Relaxed structures: MoTe2

The amount of Se in MoTe2 was varied, by putting it in place of one Te atom in cells of 54, 24 and 6 atoms. In each cell the atoms and the lattice relaxed.

MoTe2 (P63/mmc), relaxed in LDA (Quantum ESPRESSO):
{"group": "P6_3/mmc", "cell": {"a": 3.486, "c": 13.748}, "sites": [["Mo", "2c", "1/3", "2/3", 0.25], ["Te", "4f", "1/3", "2/3", 0.6189]]}

Se substituting for Te in MoTe2 (P63/mmc), 2.78% Se, relaxed in r2SCAN+rVV10 (our DFT code):
{"group": "P3m1", "cell": {"a": 10.605, "c": 14.171}, "sites": [["Mo", "1a", 0, 0, 0.2497], ["Mo", "1b", "1/3", "2/3", 0.2503], ["Mo", "1c", "2/3", "1/3", 0.2502], ["Mo", "3d", 0.1082, 0.2164, 0.7498], ["Mo", "3d", 0.1121, 0.5561, 0.7485], ["Mo", "3d", 0.445, 0.2225, 0.7491], ["Mo", "6e", 0.0001, 0.3332, 0.2503], ["Se", "1a", 0, 0, 0.6377], ["Te", "1a", 0, 0, 0.8809], ["Te", "1b", "1/3", "2/3", 0.6212], ["Te", "1b", "1/3", "2/3", 0.8758], ["Te", "1c", "2/3", "1/3", 0.6218], ["Te", "1c", "2/3", "1/3", 0.8763], ["Te", "3d", 0.1107, 0.2214, 0.3771], ["Te", "3d", 0.1111, 0.5555, 0.1235], ["Te", "3d", 0.1111, 0.5555, 0.3771], ["Te", "3d", 0.1113, 0.2226, 0.1233], ["Te", "3d", 0.4443, 0.2222, 0.1235], ["Te", "3d", 0.4444, 0.2222, 0.377], ["Te", "6e", 0.0003, 0.3311, 0.6227], ["Te", "6e", 0.0004, 0.3332, 0.8752]]}

Se substituting for Te in MoTe2 (P63/mmc), 2.78% Se, relaxed in rVV10 (our DFT code):
{"group": "P3m1", "cell": {"a": 10.774, "c": 14.211}, "sites": [["Mo", "1a", 0, 0, 0.2497], ["Mo", "1b", "1/3", "2/3", 0.2503], ["Mo", "1c", "2/3", "1/3", 0.2502], ["Mo", "3d", 0.1082, 0.2163, 0.7497], ["Mo", "3d", 0.112, 0.556, 0.7484], ["Mo", "3d", 0.445, 0.2225, 0.749], ["Mo", "6e", 0.0001, 0.3332, 0.2504], ["Se", "1a", 0, 0, 0.6358], ["Te", "1a", 0, 0, 0.8826], ["Te", "1b", "1/3", "2/3", 0.6194], ["Te", "1b", "1/3", "2/3", 0.8774], ["Te", "1c", "2/3", "1/3", 0.6201], ["Te", "1c", "2/3", "1/3", 0.8781], ["Te", "3d", 0.1107, 0.2213, 0.379], ["Te", "3d", 0.111, 0.5555, 0.1218], ["Te", "3d", 0.1111, 0.5556, 0.3788], ["Te", "3d", 0.1113, 0.2226, 0.1216], ["Te", "3d", 0.4443, 0.2222, 0.1217], ["Te", "3d", 0.4443, 0.2222, 0.3788], ["Te", "6e", 0.0002, 0.3311, 0.6209], ["Te", "6e", 0.0004, 0.3332, 0.877]]}

Se substituting for Te in MoTe2 (P63/mmc), 6.25% Se, relaxed in r2SCAN+rVV10 (our DFT code):
{"group": "P3m1", "cell": {"a": 7.052, "c": 14.152}, "sites": [["Mo", "1a", 0, 0, 0.2502], ["Mo", "1c", "2/3", "1/3", 0.7479], ["Mo", "3d", 0.0002, 0.5001, 0.2508], ["Mo", "3d", 0.1633, 0.3266, 0.7479], ["Se", "1a", 0, 0, 0.6359], ["Te", "1a", 0, 0, 0.8788], ["Te", "1c", "2/3", "1/3", 0.1235], ["Te", "1c", "2/3", "1/3", 0.3777], ["Te", "3d", 0.0005, 0.5003, 0.6211], ["Te", "3d", 0.0011, 0.5005, 0.8743], ["Te", "3d", 0.1662, 0.3323, 0.3779], ["Te", "3d", 0.1669, 0.3338, 0.1234]]}

Se substituting for Te in MoTe2 (P63/mmc), 6.25% Se, relaxed in rVV10 (our DFT code):
{"group": "P3m1", "cell": {"a": 7.165, "c": 14.191}, "sites": [["Mo", "1a", 0, 0, 0.2502], ["Mo", "1c", "2/3", "1/3", 0.7479], ["Mo", "3d", 0.0003, 0.5002, 0.2509], ["Mo", "3d", 0.1632, 0.3265, 0.7478], ["Se", "1a", 0, 0, 0.634], ["Te", "1a", 0, 0, 0.8805], ["Te", "1c", "2/3", "1/3", 0.1219], ["Te", "1c", "2/3", "1/3", 0.3795], ["Te", "3d", 0.0005, 0.5002, 0.6193], ["Te", "3d", 0.0011, 0.5005, 0.8759], ["Te", "3d", 0.1661, 0.3322, 0.3798], ["Te", "3d", 0.1669, 0.3339, 0.1217]]}

Se substituting for Te in MoTe2 (P63/mmc), 25% Se, relaxed in r2SCAN+rVV10 (our DFT code):
6
Lattice="3.4809 0 0 -1.7404 3.0145 0 0 0 13.9049" pbc="T T T"
Te 1.74 1.005 1.728
Mo 0 2.01 3.544
Te 1.74 1.005 5.363
Se 0 2.01 8.693
Mo 1.74 1.005 10.278
Te 0 2.01 12.109

Se substituting for Te in MoTe2 (P63/mmc), 25% Se, relaxed in rVV10 (our DFT code):
6
Lattice="3.5369 0 0 -1.7685 3.0631 0 0 0 13.945" pbc="T T T"
Te 1.768 1.021 1.711
Mo 0 2.042 3.556
Te 1.768 1.021 5.406
Se 0 2.042 8.692
Mo 1.768 1.021 10.304
Te 0 2.042 12.166

Se substituting for Te in MoTe2 (P63/mmc), 25% Se, relaxed in LDA (Quantum ESPRESSO):
6
Lattice="3.4252 0 0 -1.7126 2.9663 0 0 0 13.4917" pbc="T T T"
Te 1.713 0.989 1.609
Mo 0 1.978 3.433
Te 1.713 0.989 5.263
Se 0 1.978 8.389
Mo 1.713 0.989 9.968
Te 0 1.978 11.812
